Relaxed structures: Sc6Sb2P

One point defect at a time was put into Sc6Sb2P: Sb vacancy; Sc interstitial. The perfect cell has 27 atoms. Its lattice was held, and the atoms relaxed.

Sc6Sb2P (P-62m), relaxed in r2SCAN+rVV10:
{"group": "P-62m", "cell": {"a": 7.553, "c": 3.891}, "sites": [["P", "1a", 0, 0, 0], ["Sb", "2d", "1/3", "2/3", 0.5], ["Sc", "3f", 0, 0.6084, 0], ["Sc", "3g", 0, 0.2418, 0.5]]}

A neutral Sb vacancy in Sc6Sb2P (P-62m), 27-atom cell, relaxed in r2SCAN:
{"group": "R3", "cell": {"a": 13.122, "c": 11.712}, "sites": [["P", "9b", 0.0001, 0.6679, 0.1666], ["Sb", "3a", 0, 0, 0.3314], ["Sb", "3a", 0, 0, 0.6727], ["Sb", "9b", 0.0001, 0.3348, 0.9996], ["Sc", "9b", 0.0723, 0.2049, 0.17], ["Sc", "9b", 0.0732, 0.2045, 0.5011], ["Sc", "9b", 0.0741, 0.2099, 0.8284], ["Sc", "9b", 0.1578, 0.7443, 0.3347], ["Sc", "9b", 0.1604, 0.7483, 0.0001], ["Sc", "9b", 0.1676, 0.7444, 0.6648]]}

A neutral Sb vacancy in Sc6Sb2P (P-62m), 27-atom cell, relaxed in PBEsol:
{"group": "R3", "cell": {"a": 12.988, "c": 11.576}, "sites": [["P", "9b", 0.0022, 0.6685, 0.8333], ["Sb", "3a", 0, 0, 0.3323], ["Sb", "3a", 0, 0, 0.6712], ["Sb", "9b", 0.0009, 0.3336, 0.333], ["Sc", "9b", 0.0713, 0.2038, 0.1703], ["Sc", "9b", 0.0727, 0.2046, 0.5008], ["Sc", "9b", 0.0734, 0.2086, 0.8285], ["Sc", "9b", 0.1575, 0.7443, 0.3336], ["Sc", "9b", 0.1597, 0.748, 0.0014], ["Sc", "9b", 0.1675, 0.7431, 0.6647]]}

A neutral Sb vacancy in Sc6Sb2P (P-62m), 27-atom cell, relaxed in r2SCAN+rVV10:
{"group": "R3", "cell": {"a": 13.083, "c": 11.674}, "sites": [["P", "9b", 0.0013, 0.6669, 0.8332], ["Sb", "3a", 0, 0, 0.3319], ["Sb", "3a", 0, 0, 0.6724], ["Sb", "9b", 0.0016, 0.3334, 0.333], ["Sc", "9b", 0.0721, 0.2045, 0.17], ["Sc", "9b", 0.0732, 0.2045, 0.5011], ["Sc", "9b", 0.074, 0.2097, 0.8284], ["Sc", "9b", 0.1578, 0.7443, 0.3345], ["Sc", "9b", 0.1606, 0.7485, 0.0003], ["Sc", "9b", 0.1685, 0.7443, 0.6647]]}

A neutral Sc interstitial in Sc6Sb2P (P-62m), 27-atom cell, relaxed in r2SCAN:
28
Lattice="7.576 0 3.904 -3.788 6.561 3.904 -3.788 -6.561 3.904" pbc="T T T"
P 0.153 0.076 1.893
Sc -1.08 -1.611 3.36
Sc -1.029 1.512 3.744
Sb -3.799 -2.284 3.925
Sb -0.074 4.267 3.91
Sb -0.055 -4.36 3.954
Sc 1.738 -0.104 4.042
Sc 4.471 -0.013 5.724
Sc -2.979 -0.107 5.846
Sc -2.382 -4.037 5.857
Sc 1.799 -2.973 5.862
Sc -0.337 -1.745 5.866
P 0.031 0.683 5.861
Sc 1.518 2.7 5.903
Sc -2.321 3.896 5.914
Sc 1.806 -0.112 7.601
Sc 2.854 -5.098 7.722
Sb -0.112 -4.321 7.791
Sb 3.761 2.134 7.799
Sb -0.007 4.275 7.81
Sc 2.881 4.979 7.777
Sc -5.632 -0.069 7.869
Sc -0.978 1.469 8.02
Sc -1.092 -1.544 8.37
Sc 1.502 -2.647 9.697
Sc 1.509 2.515 9.724
P 0.377 0.028 9.791
Sc -3.208 -0.027 9.906

A neutral Sc interstitial in Sc6Sb2P (P-62m), 27-atom cell, relaxed in PBEsol:
28
Lattice="7.4984 0 3.8586 -3.7492 6.4938 3.8586 -3.7492 -6.4938 3.8586" pbc="T T T"
P 0.309 0.05 1.871
Sc -1.059 -1.565 3.25
Sc -1.011 1.473 3.637
Sb -0.046 4.21 3.838
Sb -0.049 -4.288 3.903
Sb -3.741 -2.254 3.909
Sb 3.643 2.21 3.853
Sc 1.731 -0.121 4.041
Sc 4.332 -0.025 5.696
Sc -2.329 -4.025 5.787
Sc 1.78 -2.941 5.83
Sc -0.395 -1.746 5.767
Sc -2.96 -0.062 5.76
P -0.008 0.668 5.78
Sc 1.492 2.659 5.832
Sc -2.268 3.852 5.816
Sc 1.753 -0.111 7.537
Sc 2.819 -5.051 7.728
Sc -5.528 -0.072 7.699
Sb 3.71 2.13 7.713
Sb 0.005 4.228 7.726
Sc 2.861 4.941 7.713
Sc -0.987 1.469 7.914
Sc -1.079 -1.532 8.264
Sc 1.481 -2.615 9.593
Sc 1.479 2.484 9.627
P 0.297 0.057 9.694
Sc -3.165 -0.024 9.789

A neutral Sc interstitial in Sc6Sb2P (P-62m), 27-atom cell, relaxed in r2SCAN+rVV10:
28
Lattice="7.5533 0 3.8913 -3.7766 6.5413 3.8913 -3.7766 -6.5413 3.8913" pbc="T T T"
P 0.172 0.071 1.888
Sc -1.075 -1.6 3.351
Sc -1.028 1.509 3.721
Sb -0.055 -4.343 3.942
Sb -3.786 -2.275 3.914
Sb -0.072 4.252 3.895
Sc 1.737 -0.105 4.035
Sc 4.449 -0.014 5.711
Sc -2.373 -4.025 5.838
Sc 1.793 -2.963 5.847
Sc -0.334 -1.752 5.847
Sc -2.97 -0.102 5.823
P 0.018 0.676 5.839
Sc 1.51 2.689 5.882
Sc -2.312 3.883 5.894
Sc 1.798 -0.111 7.578
Sc 2.843 -5.082 7.709
Sb -0.112 -4.311 7.767
Sc -5.606 -0.069 7.835
Sb 3.747 2.131 7.773
Sb -0.007 4.261 7.785
Sc 2.872 4.964 7.755
Sc -0.98 1.469 7.993
Sc -1.09 -1.539 8.336
Sc 1.496 -2.638 9.662
Sc 1.504 2.51 9.694
P 0.367 0.031 9.76
Sc -3.193 -0.028 9.873
